Computed properties of Ce2Cu2Cd (Immm)

Ce2Cu2Cd was built from La2Cu2Zn (Immm) by replacing Zn by Cd, then replacing La by Ce.

PBEsol: plane-wave DFT (VASP), gave the structure
PET-OMat-S: machine-learned potential, relaxed for itself
r2SCAN: meta-GGA DFT (VASP), at the PBEsol geometry

Computing times, on virtual CPUs of a shared Intel Xeon server
Method | k-points | One run
PBEsol (VASP) | 10×10×10 | 3.6 min on 12 CPUs
r2SCAN (VASP) | 10×10×10 | 14 min on 12 CPUs
PET-OMat-S | n/a | under 1 s on 1 CPU
One run is the wall time to compute the 5-atom cell from scratch, at fixed geometry with those k-points, plus any analysis of its bands, orbitals and charges, which differs between methods.

PBEsol: Without U the 4f levels lie too near the Fermi level. r2SCAN: Without U the 4f levels lie too near the Fermi level. The density of states is a broadened average over interpolated bands, and can be 20% or more from the value at the Fermi level itself. Bulk Ce2Cu2Cd was computed with parallel spins. At its relaxed geometry under PBEsol, one antiparallel start ends within 15 meV per magnetic atom, so the true order is left open.

The crystal is orthorhombic (Immm). Its primitive cell in extended XYZ format, in Å:
5
Lattice="-2.2894 3.0187 3.7344 2.2894 -3.0187 3.7344 2.2894 3.0187 -3.7344" pbc="T T T"
Cu 0 1.768 0
Cu 0 4.27 0
Cd 2.289 0 0
Ce 0 0 2.305
Ce 0 0 5.164

Property | PBEsol | PET-OMat-S | r2SCAN
Formation energy (eV/atom) | −0.054 | −0.132 | n/a
Spin moment per atom (μB) | 0.30 | n/a | 0.40
Volume per atom (Å³) | 20.65 | 21.73 | n/a
Bulk modulus (GPa) | n/a | 60 | n/a
Density of states at E_F (states/eV per atom) | 2.52 | n/a | 1.44

It has no band gap in PBEsol, and the states at the Fermi level are mainly Ce f. In GPAW, PBEsol gives a density of states at E_F of 2.73 states/eV per atom.

At 0 K, PET-OMat-S finds no imaginary vibration in a supercell of 40 atoms.